Hexagonal Mg3Pd2Ag3 from first principles

The starting structure is a calculated one from the Alexandria database (agm005578712).

Method
Our DFT code relaxed the cell in r2SCAN, with our DFT code's soft PAW datasets, plane waves to 500 eV, Gaussian smearing of 0.1 eV. A copy was also relaxed with PBEsol (our DFT code) and the machine-learned potential SevenNet-0.

Computing times, on virtual CPUs of a shared AMD EPYC server
Method | k-points | One run
r2SCAN (our DFT code) | 6×6×13 | 80 s on 1 CPU
PBEsol (our DFT code) | 6×6×13 | 48 s on 1 CPU
TPSS (VASP) | 6×6×13 | not given
OFR2 (VASP) | 6×6×13 | not given
HSE06 (our DFT code) | 5×5×11 | 51 s on 6 CPUs
SevenNet-0 | n/a | under 1 s on 1 CPU
One run is the wall time to compute the 8-atom cell from scratch, at fixed geometry with those k-points, plus any analysis of its bands, orbitals and charges, which differs between methods.

The resistivity is only the part that phonons cause in a perfect, ordered crystal, by the Boltzmann equation with harmonic phonons and no thermal expansion. In tests, half of 74 compounds measured 1.1 to 2 times r2SCAN's value, or 1.2 to 2.1 times PBEsol's, in part from their defects. A quarter measured more, carbides often several times as much, and a few about a third less than was computed. The mean over directions is the inverse of the mean conductivity, and is near a polycrystal's value.

Structure
data_Mg3Pd2Ag3
_symmetry_space_group_name_H-M 'P-62m'
_symmetry_Int_Tables_number 189
_cell_length_a 7.294
_cell_length_b 7.294
_cell_length_c 2.977
_cell_angle_alpha 90
_cell_angle_beta 90
_cell_angle_gamma 120
loop_
_atom_site_label
_atom_site_fract_x
_atom_site_fract_y
_atom_site_fract_z
Mg1 0 0.5937 0
Pd1 0.3333 0.6667 0.5
Ag1 0 0.2287 0.5

Properties
Property | Method and value
Formation energy (eV/atom) | r2SCAN gives −0.358, PBEsol gives −0.364, SevenNet-0 gives −0.407
Volume per atom (Å³) | r2SCAN gives 17.14, PBEsol gives 16.76, SevenNet-0 gives 17.91
Resistivity from phonons at 300 K (mean over directions), in μΩ cm | r2SCAN gives 5.89, PBEsol gives 5.18
Bulk modulus (GPa) | PBEsol gives 92, SevenNet-0 gives 75

It has no band gap in r2SCAN. It has none in HSE06 either. The force field EAM has no result, as it relaxes the crystal to another structure.

Stability
At 0 K, r2SCAN finds no imaginary vibration in a supercell of 128 atoms.